Relaxed structures: Ca5Ag

In Ca5Ag, a fraction x of the Ag atoms was replaced by Cu. Every composition used one cell of 12 atoms with 2 of these sites, and the atoms and the lattice relaxed.

Ca5Ag (P4/mmm), relaxed in PBEsol (our DFT code):
{"group": "P4/mmm", "cell": {"a": 3.767, "c": 14.681}, "sites": [["Ag", "1d", 0.5, 0.5, 0.5], ["Ca", "1a", 0, 0, 0], ["Ca", "2g", 0, 0, 0.3829], ["Ca", "2h", 0.5, 0.5, 0.1905]]}

Ca5Ag (P4/mmm), relaxed in BEEF-vdW (VASP):
{"group": "P4/mmm", "cell": {"a": 3.874, "c": 15.003}, "sites": [["Ag", "1d", 0.5, 0.5, 0.5], ["Ca", "1a", 0, 0, 0], ["Ca", "2g", 0, 0, 0.3791], ["Ca", "2h", 0.5, 0.5, 0.1889]]}

Ca5Ag (P4/mmm), relaxed in r2SCAN+SOC (our DFT code):
{"group": "P4/mmm", "cell": {"a": 3.809, "c": 15.197}, "sites": [["Ag", "1d", 0.5, 0.5, 0.5], ["Ca", "1a", 0, 0, 0], ["Ca", "2g", 0, 0, 0.3843], ["Ca", "2h", 0.5, 0.5, 0.1909]]}

Ca5Ag (P4/mmm), relaxed in HSE06 (our DFT code):
{"group": "P4/mmm", "cell": {"a": 3.87, "c": 15.118}, "sites": [["Ag", "1d", 0.5, 0.5, 0.5], ["Ca", "1a", 0, 0, 0], ["Ca", "2g", 0, 0, 0.3813], ["Ca", "2h", 0.5, 0.5, 0.1896]]}

Ca5Ag (P4/mmm), relaxed in LDA (CP2K):
{"group": "P4/mmm", "cell": {"a": 3.712, "c": 14.683}, "sites": [["Ag", "1d", 0.5, 0.5, 0.5], ["Ca", "1a", 0, 0, 0], ["Ca", "2g", 0, 0, 0.3845], ["Ca", "2h", 0.5, 0.5, 0.1923]]}

Ca10CuAg (I4/mmm), relaxed in PBEsol (our DFT code):
{"group": "I4/mmm", "cell": {"a": 5.27, "c": 29.485}, "sites": [["Ag", "2a", 0, 0, 0], ["Ca", "4d", 0, 0.5, 0.25], ["Ca", "4e", 0, 0, 0.154], ["Ca", "4e", 0, 0, 0.3459], ["Ca", "8g", 0, 0.5, 0.0571], ["Cu", "2b", 0, 0, 0.5]]}

Ca10CuAg (I4/mmm), relaxed in BEEF-vdW (VASP):
{"group": "I4/mmm", "cell": {"a": 5.407, "c": 30.288}, "sites": [["Ag", "2a", 0, 0, 0], ["Ca", "4d", 0, 0.5, 0.25], ["Ca", "4e", 0, 0, 0.1547], ["Ca", "4e", 0, 0, 0.3452], ["Ca", "8g", 0, 0.5, 0.0587], ["Cu", "2b", 0, 0, 0.5]]}

Ca10CuAg (I4/mmm), relaxed in r2SCAN+SOC (our DFT code):
{"group": "I4/mmm", "cell": {"a": 5.322, "c": 30.627}, "sites": [["Ag", "2a", 0, 0, 0], ["Ca", "4d", 0, 0.5, 0.25], ["Ca", "4e", 0, 0, 0.1538], ["Ca", "4e", 0, 0, 0.3462], ["Ca", "8g", 0, 0.5, 0.0563], ["Cu", "2b", 0, 0, 0.5]]}

Ca10CuAg (I4/mmm), relaxed in HSE06 (our DFT code):
{"group": "I4/mmm", "cell": {"a": 5.41, "c": 30.574}, "sites": [["Ag", "2a", 0, 0, 0], ["Ca", "4d", 0, 0.5, 0.25], ["Ca", "4e", 0, 0, 0.1545], ["Ca", "4e", 0, 0, 0.3453], ["Ca", "8g", 0, 0.5, 0.058], ["Cu", "2b", 0, 0, 0.5]]}

Ca10CuAg (I4/mmm), relaxed in LDA (CP2K):
{"group": "I4/mmm", "cell": {"a": 5.204, "c": 29.48}, "sites": [["Ag", "2a", 0, 0, 0], ["Ca", "4d", 0, 0.5, 0.25], ["Ca", "4e", 0, 0, 0.1533], ["Ca", "4e", 0, 0, 0.3467], ["Ca", "8g", 0, 0.5, 0.0564], ["Cu", "2b", 0, 0, 0.5]]}

Ca5Cu (P4/mmm), relaxed in r2SCAN (our DFT code):
{"group": "P4/mmm", "cell": {"a": 3.718, "c": 15.375}, "sites": [["Ca", "1a", 0, 0, 0], ["Ca", "2g", 0, 0, 0.3906], ["Ca", "2h", 0.5, 0.5, 0.1938], ["Cu", "1d", 0.5, 0.5, 0.5]]}

Ca5Cu (P4/mmm), relaxed in PBEsol (our DFT code):
{"group": "P4/mmm", "cell": {"a": 3.672, "c": 14.884}, "sites": [["Ca", "1a", 0, 0, 0], ["Ca", "2g", 0, 0, 0.3891], ["Ca", "2h", 0.5, 0.5, 0.1934], ["Cu", "1d", 0.5, 0.5, 0.5]]}

Ca5Cu (P4/mmm), relaxed in HSE06 (our DFT code):
{"group": "P4/mmm", "cell": {"a": 3.79, "c": 15.334}, "sites": [["Ca", "1a", 0, 0, 0], ["Ca", "2g", 0, 0, 0.3867], ["Ca", "2h", 0.5, 0.5, 0.1921], ["Cu", "1d", 0.5, 0.5, 0.5]]}

Ca5Cu (P4/mmm), relaxed in LDA (CP2K):
{"group": "P4/mmm", "cell": {"a": 3.633, "c": 14.918}, "sites": [["Ca", "1a", 0, 0, 0], ["Ca", "2g", 0, 0, 0.3902], ["Ca", "2h", 0.5, 0.5, 0.1943], ["Cu", "1d", 0.5, 0.5, 0.5]]}
